GaInNSb (P4/mmm)

This crystal was modelled from GaAlAsSb (C2/m; itself made from GaSb by substitution) by replacing Al by In, then replacing As by N.

Method
VASP relaxed the cell in PBEsol, with PBE PAW potentials (N, Ga_d, In_d, Sb), a 520 eV cutoff, Gaussian smearing of 0.1 eV. A copy was also relaxed with the machine-learned potential PET-OMat-S.

Computing times, on virtual CPUs of a shared server
Method | k-points | One run
PBEsol (VASP) | 10×10×7 | 2.8 min on 1 CPU
PET-OMat-S | n/a | under 1 s on 1 CPU
One run is the wall time to compute the 4-atom cell from scratch, at fixed geometry with those k-points, plus any analysis of its bands, orbitals and charges, which differs between methods.

The cell's proportions changed by 68% as it relaxed. A machine-learned potential finds that this structure, once disturbed, distorts and gains at least 381 meV per atom. The density of states is a broadened average over interpolated bands, and can be 20% or more from the value at the Fermi level itself. The Fermi velocity is from interpolated bands, which at times puts it 10 to 20% too low.

Structure
data_GaInNSb
_symmetry_space_group_name_H-M 'P4/mmm'
_symmetry_Int_Tables_number 123
_cell_length_a 3.759
_cell_length_b 3.759
_cell_length_c 5.156
_cell_angle_alpha 90
_cell_angle_beta 90
_cell_angle_gamma 90
loop_
_atom_site_label
_atom_site_fract_x
_atom_site_fract_y
_atom_site_fract_z
In1 0 0 0.5
Ga1 0 0 0
N1 0.5 0.5 0.5
Sb1 0.5 0.5 0

Stability
At 0 K, PBEsol finds it unstable, with imaginary vibration at the zone centre (down to 343i cm⁻¹). In PBEsol it is unstable against its elements.

Properties
Formation energy (eV/atom): PBEsol gives 0.610, PET-OMat-S gives 0.656
Volume per atom (Å³): PBEsol gives 18.22, PET-OMat-S gives 19.04
Bulk modulus (GPa): PET-OMat-S gives 71
Density of states at E_F (states/eV per atom): PBEsol gives 0.57
Highest phonon at Γ (cm⁻¹): PBEsol gives 262, PET-OMat-S gives 267
Mean Fermi velocity (10⁵ m/s): PBEsol gives 6.6

It has no band gap in PBEsol. Local-orbital LDA in the program CP2K disagrees on the bulk modulus, giving 93 GPa.